Relaxed structures: WSe2

Hydrostatic pressure was applied to WSe2. The atoms and the lattice relaxed at each pressure.

WSe2 (P63/mmc), at 3 GPa, relaxed in r2SCAN+D3(BJ) (VASP):
{"group": "P6_3/mmc", "cell": {"a": 3.269, "c": 12.621}, "sites": [["Se", "4f", "1/3", "2/3", 0.6178], ["W", "2c", "1/3", "2/3", 0.25]]}

WSe2 (P63/mmc), at 3 GPa, relaxed in rev-vdW-DF2 (Quantum ESPRESSO):
{"group": "P6_3/mmc", "cell": {"a": 3.27, "c": 12.634}, "sites": [["Se", "4f", "1/3", "2/3", 0.6164], ["W", "2c", "1/3", "2/3", 0.25]]}

WSe2 (P63/mmc), at 3 GPa, relaxed in LDA (GPAW):
{"group": "P6_3/mmc", "cell": {"a": 3.22, "c": 12.383}, "sites": [["Se", "4f", "1/3", "2/3", 0.6151], ["W", "2c", "1/3", "2/3", 0.25]]}

WSe2 (P63/mmc), at 3 GPa, relaxed in r2SCAN+rVV10 (VASP):
{"group": "P6_3/mmc", "cell": {"a": 3.276, "c": 12.68}, "sites": [["Se", "4f", "1/3", "2/3", 0.6182], ["W", "2c", "1/3", "2/3", 0.25]]}

WSe2 (P63/mmc), at 4.5 GPa, relaxed in r2SCAN+D3(BJ) (VASP):
{"group": "P6_3/mmc", "cell": {"a": 3.256, "c": 12.48}, "sites": [["Se", "4f", "1/3", "2/3", 0.6162], ["W", "2c", "1/3", "2/3", 0.25]]}

WSe2 (P63/mmc), at 4.5 GPa, relaxed in rev-vdW-DF2 (Quantum ESPRESSO):
{"group": "P6_3/mmc", "cell": {"a": 3.256, "c": 12.491}, "sites": [["Se", "4f", "1/3", "2/3", 0.6147], ["W", "2c", "1/3", "2/3", 0.25]]}

WSe2 (P63/mmc), at 4.5 GPa, relaxed in LDA (GPAW):
{"group": "P6_3/mmc", "cell": {"a": 3.207, "c": 12.257}, "sites": [["Se", "4f", "1/3", "2/3", 0.6136], ["W", "2c", "1/3", "2/3", 0.25]]}

WSe2 (P63/mmc), at 4.5 GPa, relaxed in r2SCAN+rVV10 (VASP):
{"group": "P6_3/mmc", "cell": {"a": 3.263, "c": 12.533}, "sites": [["Se", "4f", "1/3", "2/3", 0.6166], ["W", "2c", "1/3", "2/3", 0.25]]}
